Relaxed structures: CuGa2

One point defect at a time was put into CuGa2: Cu vacancy; Ga vacancy; Ga interstitial. The perfect cell has 24 atoms. Its lattice was held, and the atoms relaxed.

A neutral Cu vacancy in CuGa2 (P4/mmm), 24-atom cell, relaxed in PBEsol (GPAW):
{"group": "I4/mmm", "cell": {"a": 7.981, "c": 11.483}, "sites": [["Cu", "2b", 0, 0, 0.5], ["Cu", "4c", 0, 0.5, 0], ["Cu", "8h", 0.2457, 0.2457, 0.5], ["Ga", "16n", 0, 0.2396, 0.1347], ["Ga", "16n", 0, 0.2524, 0.3551]]}

A neutral Ga vacancy in CuGa2 (P4/mmm), 24-atom cell, relaxed in PBEsol (GPAW):
{"group": "I4mm", "cell": {"a": 7.981, "c": 11.483}, "sites": [["Cu", "8d", 0, 0.2472, 0.5034], ["Cu", "8d", 0, 0.2478, 0.9983], ["Ga", "2a", 0, 0, 0.3427], ["Ga", "2a", 0, 0, 0.6431], ["Ga", "2a", 0, 0, 0.8602], ["Ga", "4b", 0, 0.5, 0.1414], ["Ga", "4b", 0, 0.5, 0.36], ["Ga", "8c", 0.2383, 0.2383, 0.1412], ["Ga", "8c", 0.2471, 0.2471, 0.3595]]}

A neutral Ga interstitial in CuGa2 (P4/mmm), 24-atom cell, relaxed in PBEsol (GPAW):
{"group": "I4/mmm", "cell": {"a": 7.981, "c": 11.483}, "sites": [["Cu", "4d", 0, 0.5, 0.25], ["Cu", "4e", 0, 0, 0.2633], ["Cu", "8f", 0.25, 0.25, 0.25], ["Ga", "2b", 0, 0, 0.5], ["Ga", "16n", 0, 0.2409, 0.109], ["Ga", "16n", 0, 0.2752, 0.3885]]}
